Relaxed structures: TaW3S2Se6

In TaW3S2Se6, one Se atom in 12 (site 5 of 6) was replaced by As, Sb or I. All runs used one cell of 24 atoms, in which the atoms and the lattice relaxed.

TaW3S2Se6 (Pm), relaxed in r2SCAN+D3(BJ):
{"group": "Pm", "cell": {"a": 5.721, "b": 3.303, "c": 12.8, "beta": 90.01}, "sites": [["S", "1a", 0.6668, 0, 0.8745], ["S", "1b", 0.1666, 0.5, 0.8746], ["Se", "1a", 0.3309, 0, 0.3761], ["Se", "1a", 0.3309, 0, 0.1183], ["Se", "1a", 0.6665, 0, 0.6266], ["Se", "1b", 0.1667, 0.5, 0.6266], ["Se", "1b", 0.8353, 0.5, 0.1133], ["Se", "1b", 0.8355, 0.5, 0.3813], ["Ta", "1a", 0.6757, 0, 0.2471], ["W", "1a", 0.3332, 0, 0.7574], ["W", "1b", 0.1586, 0.5, 0.2471], ["W", "1b", 0.8334, 0.5, 0.7573]]}

TaW3S2Se6 (Pm), relaxed in rVV10:
{"group": "Pm", "cell": {"a": 5.809, "b": 3.354, "c": 12.917, "beta": 90.01}, "sites": [["S", "1a", 0.1666, 0, 0.8755], ["S", "1b", 0.6668, 0.5, 0.8754], ["Se", "1a", 0.1667, 0, 0.6254], ["Se", "1a", 0.8352, 0, 0.1119], ["Se", "1a", 0.8354, 0, 0.3826], ["Se", "1b", 0.331, 0.5, 0.1167], ["Se", "1b", 0.3311, 0.5, 0.3776], ["Se", "1b", 0.6664, 0.5, 0.6254], ["Ta", "1b", 0.6752, 0.5, 0.247], ["W", "1a", 0.1592, 0, 0.247], ["W", "1a", 0.8334, 0, 0.7577], ["W", "1b", 0.3332, 0.5, 0.7578]]}

TaW3S2Se6 (Pm), relaxed in HSE06+D3(BJ):
{"group": "Pm", "cell": {"a": 5.624, "b": 3.245, "c": 12.282, "beta": 90.12}, "sites": [["S", "1a", 0.6671, 0, 0.8791], ["S", "1b", 0.1668, 0.5, 0.8793], ["Se", "1a", 0.3306, 0, 0.1135], ["Se", "1a", 0.3317, 0, 0.3821], ["Se", "1a", 0.6657, 0, 0.6205], ["Se", "1b", 0.1661, 0.5, 0.6204], ["Se", "1b", 0.835, 0.5, 0.1078], ["Se", "1b", 0.8363, 0.5, 0.3881], ["Ta", "1a", 0.6768, 0, 0.2478], ["W", "1a", 0.333, 0, 0.7569], ["W", "1b", 0.1577, 0.5, 0.2478], ["W", "1b", 0.8332, 0.5, 0.7568]]}

As substituting for Se (site 5 of 6) in TaW3S2Se6 (Pm), 1 in 12, relaxed in r2SCAN+D3(BJ):
24
Lattice="0 -6.6222 0 5.7341 -3.3111 0.0045 0.0098 3.3111 12.6869" pbc="T T T"
S 4.767 -8.289 1.604
S 1.907 -6.622 1.589
S 4.767 -4.956 1.604
S 1.92 -3.311 1.602
W 3.805 -6.622 3.08
W 0.955 -4.976 3.077
W 3.818 -3.311 3.089
W 0.955 -1.646 3.077
Se 4.774 -4.971 4.75
Se 1.9 -3.311 4.746
Se 4.774 -1.651 4.75
As 1.903 0 4.772
Se 0.966 -4.973 7.824
Se 0.966 -1.649 7.824
Se 3.847 -6.622 7.903
Se 3.851 -3.311 7.909
W 4.853 -4.971 9.546
Ta 1.858 -3.311 9.544
W 4.853 -1.652 9.546
Ta 1.868 0 9.55
Se 3.851 -3.311 11.186
Se 3.852 0 11.193
Se 0.958 -1.656 11.267
Se 0.958 1.656 11.267

As substituting for Se (site 5 of 6) in TaW3S2Se6 (Pm), 1 in 12, relaxed in rVV10:
24
Lattice="0 -6.7214 0 5.821 -3.3607 0.0044 0.0095 3.3607 12.8236" pbc="T T T"
S 4.842 -8.413 1.607
S 1.938 -6.721 1.591
S 4.842 -5.03 1.607
S 1.952 -3.361 1.606
W 3.864 -6.721 3.105
W 0.974 -5.053 3.102
W 3.878 -3.361 3.113
W 0.974 -1.668 3.102
Se 4.849 -5.045 4.809
Se 1.932 -3.361 4.805
Se 4.849 -1.676 4.809
As 1.935 0 4.84
Se 0.978 -5.047 7.897
Se 0.978 -1.674 7.897
Se 3.902 -6.721 7.975
Se 3.906 -3.361 7.98
W 4.918 -5.044 9.652
Ta 1.889 -3.361 9.651
W 4.918 -1.677 9.652
Ta 1.896 0 9.657
Se 3.906 -3.361 11.328
Se 3.907 0 11.335
Se 0.97 -1.681 11.406
Se 0.97 1.681 11.406

As substituting for Se (site 5 of 6) in TaW3S2Se6 (Pm), 1 in 12, relaxed in HSE06+D3(BJ):
24
Lattice="0 -6.5038 0 5.6323 -3.2519 0.0054 0.0119 3.2519 12.1624" pbc="T T T"
S 4.683 -8.139 1.478
S 1.874 -6.504 1.471
S 4.683 -4.869 1.478
S 1.886 -3.252 1.477
W 3.743 -6.504 2.964
W 0.937 -4.884 2.959
W 3.752 -3.252 2.967
W 0.937 -1.62 2.959
Se 4.69 -4.882 4.632
Se 1.868 -3.252 4.626
Se 4.69 -1.622 4.632
As 1.868 0 4.658
Se 0.954 -4.891 7.412
Se 0.954 -1.613 7.412
Se 3.778 -6.504 7.496
Se 3.781 -3.252 7.508
W 4.774 -4.877 9.139
Ta 1.807 -3.252 9.139
W 4.774 -1.627 9.139
Ta 1.845 0 9.151
Se 3.783 -3.252 10.777
Se 3.789 0 10.793
Se 0.94 -1.626 10.872
Se 0.94 1.626 10.872

Sb substituting for Se (site 5 of 6) in TaW3S2Se6 (Pm), 1 in 12, relaxed in r2SCAN+D3(BJ):
24
Lattice="0 -6.6442 0 5.7533 -3.3221 0.0019 0.004 3.3221 12.8027" pbc="T T T"
S 4.781 -8.32 1.578
S 1.913 -6.644 1.613
S 4.781 -4.969 1.578
S 1.931 -3.322 1.578
W 3.845 -6.644 3.049
W 0.946 -4.97 3.048
W 0.946 -1.674 3.048
W 3.831 -3.322 3.066
Se 4.791 -4.987 4.728
Se 1.908 -3.322 4.726
Se 4.791 -1.657 4.728
Sb 1.911 0 5.001
Se 0.96 -4.987 7.948
Se 0.96 -1.657 7.948
Se 3.859 -6.644 8.026
Se 3.855 -3.322 8.011
W 4.855 -4.967 9.658
Ta 1.869 -3.322 9.657
W 4.855 -1.677 9.658
Ta 1.871 0 9.661
Se 3.857 -3.322 11.306
Se 3.863 0 11.297
Se 0.955 -1.662 11.374
Se 0.955 1.662 11.374

Sb substituting for Se (site 5 of 6) in TaW3S2Se6 (Pm), 1 in 12, relaxed in rVV10:
24
Lattice="0 -6.7398 0 5.8401 -3.3699 0.0008 0.0017 3.3699 12.9598" pbc="T T T"
S 4.856 -8.438 1.581
S 1.943 -6.74 1.611
S 4.856 -5.042 1.581
S 1.959 -3.37 1.582
W 3.898 -6.74 3.074
W 0.965 -5.048 3.074
W 3.889 -3.37 3.09
W 0.965 -1.692 3.074
Se 4.865 -5.059 4.787
Se 1.939 -3.37 4.786
Se 4.865 -1.681 4.787
Sb 1.941 0 5.08
Se 0.968 -5.056 8.046
Se 0.968 -1.684 8.046
Se 3.915 -6.74 8.113
Se 3.911 -3.37 8.092
W 4.91 -5.039 9.785
Ta 1.913 -3.37 9.783
W 4.91 -1.7 9.785
Ta 1.905 0 9.785
Se 3.913 -3.37 11.475
Se 0.967 -1.686 11.526
Se 3.917 0 11.461
Se 0.967 1.686 11.526

Sb substituting for Se (site 5 of 6) in TaW3S2Se6 (Pm), 1 in 12, relaxed in HSE06+D3(BJ):
24
Lattice="0 -6.5225 0 5.6501 -3.2613 0.003 0.0067 3.2613 12.2427" pbc="T T T"
S 4.695 -8.167 1.455
S 1.879 -6.523 1.491
S 4.695 -4.878 1.455
S 1.898 -3.261 1.456
W 3.783 -6.523 2.935
W 0.925 -4.874 2.932
W 3.764 -3.261 2.949
W 0.925 -1.648 2.932
Se 4.706 -4.897 4.617
Se 1.873 -3.261 4.612
Se 4.706 -1.626 4.617
Sb 1.876 0 4.86
Se 0.95 -4.904 7.499
Se 0.95 -1.618 7.499
Se 3.789 -6.523 7.584
Se 3.783 -3.261 7.573
W 4.777 -4.869 9.213
Ta 1.815 -3.261 9.215
W 4.777 -1.654 9.213
Ta 1.851 0 9.231
Se 3.788 -3.261 10.86
Se 0.938 -1.631 10.946
Se 3.802 0 10.86
Se 0.938 1.631 10.946

I substituting for Se (site 5 of 6) in TaW3S2Se6 (Pm), 1 in 12, relaxed in r2SCAN+D3(BJ):
24
Lattice="0 -6.6295 0 5.7446 -3.3147 0.0013 0.0028 3.3147 12.7401" pbc="T T T"
S 4.793 -8.28 1.564
S 1.915 -6.629 1.627
S 4.793 -4.979 1.564
S 1.908 -3.315 1.564
W 3.867 -6.629 3.076
W 0.939 -4.941 3.077
W 3.832 -3.315 3.071
W 0.939 -1.689 3.077
Se 4.785 -4.968 4.754
Se 1.921 -3.315 4.752
Se 4.785 -1.661 4.754
I 1.913 0 5.025
Se 3.859 -6.629 7.926
Se 0.938 -4.964 7.898
Se 3.85 -3.315 7.906
Se 0.938 -1.665 7.898
W 4.793 -4.96 9.582
Ta 1.919 -3.315 9.586
W 4.793 -1.669 9.582
Ta 1.906 0 9.582
Se 3.852 0 11.241
Se 3.852 -3.315 11.257
Se 0.941 -1.657 11.268
Se 0.941 1.657 11.268

I substituting for Se (site 5 of 6) in TaW3S2Se6 (Pm), 1 in 12, relaxed in rVV10:
24
Lattice="0 -6.7318 0 5.8329 -3.3659 0.0018 0.0038 3.3659 12.8979" pbc="T T T"
S 4.868 -8.407 1.568
S 1.945 -6.732 1.635
S 4.868 -5.056 1.568
S 1.938 -3.366 1.568
W 3.929 -6.732 3.101
W 0.953 -5.015 3.102
W 3.892 -3.366 3.098
W 0.953 -1.717 3.102
Se 4.859 -5.045 4.817
Se 1.951 -3.366 4.815
Se 4.859 -1.686 4.817
I 1.943 0 5.096
Se 3.918 -6.732 8.018
Se 0.954 -5.04 7.991
Se 3.908 -3.366 7.996
Se 0.954 -1.692 7.991
W 4.866 -5.037 9.708
Ta 1.951 -3.366 9.713
W 4.866 -1.695 9.708
Ta 1.935 0 9.708
Se 3.911 -3.366 11.42
Se 0.957 -1.683 11.427
Se 3.91 0 11.402
Se 0.957 1.683 11.427

I substituting for Se (site 5 of 6) in TaW3S2Se6 (Pm), 1 in 12, relaxed in HSE06+D3(BJ):
24
Lattice="0 -6.5049 0 5.6368 -3.2525 -0.0051 -0.0115 3.2525 12.2493" pbc="T T T"
S 4.699 -8.126 1.438
S 4.699 -4.884 1.438
S 1.87 -3.252 1.442
S 1.875 -6.505 1.487
W 3.783 -6.505 2.955
W 0.924 -4.856 2.959
W 3.757 -3.252 2.954
W 0.924 -1.649 2.959
Se 4.695 -4.875 4.641
Se 1.883 -3.252 4.642
Se 4.695 -1.629 4.641
I 1.877 0 4.876
Se 3.779 -6.505 7.547
Se 0.904 -4.868 7.523
Se 3.764 -3.252 7.518
Se 0.904 -1.637 7.523
W 4.685 -4.861 9.205
Ta 1.881 -3.252 9.212
W 4.685 -1.644 9.205
Ta 1.863 0 9.207
Se 3.769 -3.252 10.891
Se 0.911 -1.626 10.898
Se 3.771 0 10.868
Se 0.911 1.626 10.898
